Relaxed structures: Mo2NiPt

In Mo2NiPt at 2 GPa, every Mo atom was replaced by Ti, Nb, Ta or W. Each began in the structure of Mo2NiPt, and the atoms and the lattice relaxed at 2 GPa within its symmetry.

Mo2NiPt (Pmm2), at 2 GPa, relaxed in SOGGA11 (VASP):
{"group": "Pmm2", "cell": {"a": 2.688, "b": 4.366, "c": 4.85}, "sites": [["Mo", "1a", 0, 0, 0.8436], ["Mo", "1b", 0, 0.5, 0.1679], ["Ni", "1c", 0.5, 0, 0.3339], ["Pt", "1d", 0.5, 0.5, 0.6546]]}

Mo2NiPt (Pmm2), at 2 GPa, relaxed in HSE03+SOC (our DFT code):
{"group": "Pmm2", "cell": {"a": 2.665, "b": 4.322, "c": 4.816}, "sites": [["Mo", "1a", 0, 0, 0.8433], ["Mo", "1b", 0, 0.5, 0.1687], ["Ni", "1c", 0.5, 0, 0.3368], ["Pt", "1d", 0.5, 0.5, 0.6511]]}

Ti2NiPt (Pmm2), at 2 GPa, relaxed in r2SCAN (our DFT code):
{"group": "Pmm2", "cell": {"a": 2.745, "b": 4.425, "c": 4.722}, "sites": [["Ni", "1c", 0.5, 0, 0.3179], ["Pt", "1d", 0.5, 0.5, 0.6823], ["Ti", "1a", 0, 0, 0.7947], ["Ti", "1b", 0, 0.5, 0.2051]]}

Ti2NiPt (Pmm2), at 2 GPa, relaxed in PBEsol (our DFT code):
{"group": "Pmm2", "cell": {"a": 2.716, "b": 4.408, "c": 4.698}, "sites": [["Ni", "1c", 0.5, 0, 0.3168], ["Pt", "1d", 0.5, 0.5, 0.6819], ["Ti", "1a", 0, 0, 0.7984], ["Ti", "1b", 0, 0.5, 0.2029]]}

Ti2NiPt (Pmm2), at 2 GPa, relaxed in SOGGA11 (VASP):
{"group": "Pmm2", "cell": {"a": 2.785, "b": 4.504, "c": 4.785}, "sites": [["Ni", "1c", 0.5, 0, 0.3159], ["Pt", "1d", 0.5, 0.5, 0.6854], ["Ti", "1a", 0, 0, 0.7926], ["Ti", "1b", 0, 0.5, 0.2061]]}

Ti2NiPt (Pmm2), at 2 GPa, relaxed in r2SCAN+SOC (our DFT code):
{"group": "Pmm2", "cell": {"a": 2.741, "b": 4.425, "c": 4.72}, "sites": [["Ni", "1c", 0.5, 0, 0.3183], ["Pt", "1d", 0.5, 0.5, 0.6822], ["Ti", "1a", 0, 0, 0.7948], ["Ti", "1b", 0, 0.5, 0.2048]]}

Ti2NiPt (Pmm2), at 2 GPa, relaxed in HSE06 (our DFT code):
{"group": "Pmm2", "cell": {"a": 2.78, "b": 4.381, "c": 4.7}, "sites": [["Ni", "1c", 0.5, 0, 0.322], ["Pt", "1d", 0.5, 0.5, 0.6826], ["Ti", "1a", 0, 0, 0.7871], ["Ti", "1b", 0, 0.5, 0.2083]]}

Ti2NiPt (Pmm2), at 2 GPa, relaxed in HSE03+SOC (our DFT code):
{"group": "Pmm2", "cell": {"a": 2.751, "b": 4.409, "c": 4.708}, "sites": [["Ni", "1c", 0.5, 0, 0.3208], ["Pt", "1d", 0.5, 0.5, 0.683], ["Ti", "1a", 0, 0, 0.7899], ["Ti", "1b", 0, 0.5, 0.2063]]}

Nb2NiPt (Pmm2), at 2 GPa, relaxed in r2SCAN (our DFT code):
{"group": "Pmm2", "cell": {"a": 2.742, "b": 4.49, "c": 4.925}, "sites": [["Nb", "1a", 0, 0, 0.8231], ["Nb", "1b", 0, 0.5, 0.1873], ["Ni", "1c", 0.5, 0, 0.3254], ["Pt", "1d", 0.5, 0.5, 0.6643]]}

Nb2NiPt (Pmm2), at 2 GPa, relaxed in PBEsol (our DFT code):
{"group": "Pmm2", "cell": {"a": 2.731, "b": 4.46, "c": 4.886}, "sites": [["Nb", "1a", 0, 0, 0.8239], ["Nb", "1b", 0, 0.5, 0.1859], ["Ni", "1c", 0.5, 0, 0.326], ["Pt", "1d", 0.5, 0.5, 0.6642]]}

Nb2NiPt (Pmm2), at 2 GPa, relaxed in SOGGA11 (VASP):
{"group": "Pmm2", "cell": {"a": 2.74, "b": 4.511, "c": 4.959}, "sites": [["Nb", "1a", 0, 0, 0.8239], ["Nb", "1b", 0, 0.5, 0.1865], ["Ni", "1c", 0.5, 0, 0.3243], ["Pt", "1d", 0.5, 0.5, 0.6654]]}

Nb2NiPt (Pmm2), at 2 GPa, relaxed in r2SCAN+SOC (our DFT code):
{"group": "Pmm2", "cell": {"a": 2.74, "b": 4.491, "c": 4.923}, "sites": [["Nb", "1a", 0, 0, 0.8229], ["Nb", "1b", 0, 0.5, 0.1872], ["Ni", "1c", 0.5, 0, 0.3257], ["Pt", "1d", 0.5, 0.5, 0.6642]]}

Nb2NiPt (Pmm2), at 2 GPa, relaxed in HSE06 (our DFT code):
{"group": "Pmm2", "cell": {"a": 2.718, "b": 4.469, "c": 4.943}, "sites": [["Nb", "1a", 0, 0, 0.8217], ["Nb", "1b", 0, 0.5, 0.1885], ["Ni", "1c", 0.5, 0, 0.3275], ["Pt", "1d", 0.5, 0.5, 0.6624]]}

Nb2NiPt (Pmm2), at 2 GPa, relaxed in HSE03+SOC (our DFT code):
{"group": "Pmm2", "cell": {"a": 2.722, "b": 4.474, "c": 4.935}, "sites": [["Nb", "1a", 0, 0, 0.8216], ["Nb", "1b", 0, 0.5, 0.1881], ["Ni", "1c", 0.5, 0, 0.3273], ["Pt", "1d", 0.5, 0.5, 0.6631]]}

Ta2NiPt (Pmm2), at 2 GPa, relaxed in r2SCAN (our DFT code):
{"group": "Pmm2", "cell": {"a": 2.741, "b": 4.526, "c": 4.885}, "sites": [["Ni", "1c", 0.5, 0, 0.3205], ["Pt", "1d", 0.5, 0.5, 0.6682], ["Ta", "1a", 0, 0, 0.8202], ["Ta", "1b", 0, 0.5, 0.191]]}

Ta2NiPt (Pmm2), at 2 GPa, relaxed in PBEsol (our DFT code):
{"group": "Pmm2", "cell": {"a": 2.734, "b": 4.494, "c": 4.861}, "sites": [["Ni", "1c", 0.5, 0, 0.3217], ["Pt", "1d", 0.5, 0.5, 0.6675], ["Ta", "1a", 0, 0, 0.8214], ["Ta", "1b", 0, 0.5, 0.1893]]}

Ta2NiPt (Pmm2), at 2 GPa, relaxed in SOGGA11 (VASP):
{"group": "Pmm2", "cell": {"a": 2.765, "b": 4.596, "c": 4.938}, "sites": [["Ni", "1c", 0.5, 0, 0.3182], ["Pt", "1d", 0.5, 0.5, 0.6711], ["Ta", "1a", 0, 0, 0.8181], ["Ta", "1b", 0, 0.5, 0.1926]]}

Ta2NiPt (Pmm2), at 2 GPa, relaxed in r2SCAN+SOC (our DFT code):
{"group": "Pmm2", "cell": {"a": 2.744, "b": 4.525, "c": 4.873}, "sites": [["Ni", "1c", 0.5, 0, 0.3199], ["Pt", "1d", 0.5, 0.5, 0.6692], ["Ta", "1a", 0, 0, 0.8194], ["Ta", "1b", 0, 0.5, 0.1914]]}

Ta2NiPt (Pmm2), at 2 GPa, relaxed in HSE06 (our DFT code):
{"group": "Pmm2", "cell": {"a": 2.734, "b": 4.533, "c": 4.881}, "sites": [["Ni", "1c", 0.5, 0, 0.3204], ["Pt", "1d", 0.5, 0.5, 0.6699], ["Ta", "1a", 0, 0, 0.8159], ["Ta", "1b", 0, 0.5, 0.1938]]}

Ta2NiPt (Pmm2), at 2 GPa, relaxed in HSE03+SOC (our DFT code):
{"group": "Pmm2", "cell": {"a": 2.742, "b": 4.535, "c": 4.869}, "sites": [["Ni", "1c", 0.5, 0, 0.3196], ["Pt", "1d", 0.5, 0.5, 0.6712], ["Ta", "1a", 0, 0, 0.8153], ["Ta", "1b", 0, 0.5, 0.1939]]}

W2NiPt (Pmm2), at 2 GPa, relaxed in r2SCAN (our DFT code):
{"group": "Pmm2", "cell": {"a": 2.695, "b": 4.361, "c": 4.828}, "sites": [["Ni", "1c", 0.5, 0, 0.3339], ["Pt", "1d", 0.5, 0.5, 0.6535], ["W", "1a", 0, 0, 0.841], ["W", "1b", 0, 0.5, 0.1716]]}

W2NiPt (Pmm2), at 2 GPa, relaxed in PBEsol (our DFT code):
{"group": "Pmm2", "cell": {"a": 2.687, "b": 4.348, "c": 4.8}, "sites": [["Ni", "1c", 0.5, 0, 0.3332], ["Pt", "1d", 0.5, 0.5, 0.655], ["W", "1a", 0, 0, 0.8392], ["W", "1b", 0, 0.5, 0.1726]]}

W2NiPt (Pmm2), at 2 GPa, relaxed in SOGGA11 (VASP):
{"group": "Pmm2", "cell": {"a": 2.713, "b": 4.401, "c": 4.879}, "sites": [["Ni", "1c", 0.5, 0, 0.3342], ["Pt", "1d", 0.5, 0.5, 0.6543], ["W", "1a", 0, 0, 0.8417], ["W", "1b", 0, 0.5, 0.1698]]}

W2NiPt (Pmm2), at 2 GPa, relaxed in r2SCAN+SOC (our DFT code):
{"group": "Pmm2", "cell": {"a": 2.696, "b": 4.36, "c": 4.822}, "sites": [["Ni", "1c", 0.5, 0, 0.3341], ["Pt", "1d", 0.5, 0.5, 0.6538], ["W", "1a", 0, 0, 0.8403], ["W", "1b", 0, 0.5, 0.1717]]}

W2NiPt (Pmm2), at 2 GPa, relaxed in HSE06 (our DFT code):
{"group": "Pmm2", "cell": {"a": 2.682, "b": 4.345, "c": 4.832}, "sites": [["Ni", "1c", 0.5, 0, 0.3366], ["Pt", "1d", 0.5, 0.5, 0.6514], ["W", "1a", 0, 0, 0.8412], ["W", "1b", 0, 0.5, 0.1709]]}

W2NiPt (Pmm2), at 2 GPa, relaxed in HSE03+SOC (our DFT code):
{"group": "Pmm2", "cell": {"a": 2.686, "b": 4.349, "c": 4.828}, "sites": [["Ni", "1c", 0.5, 0, 0.3367], ["Pt", "1d", 0.5, 0.5, 0.6522], ["W", "1a", 0, 0, 0.8403], ["W", "1b", 0, 0.5, 0.1709]]}
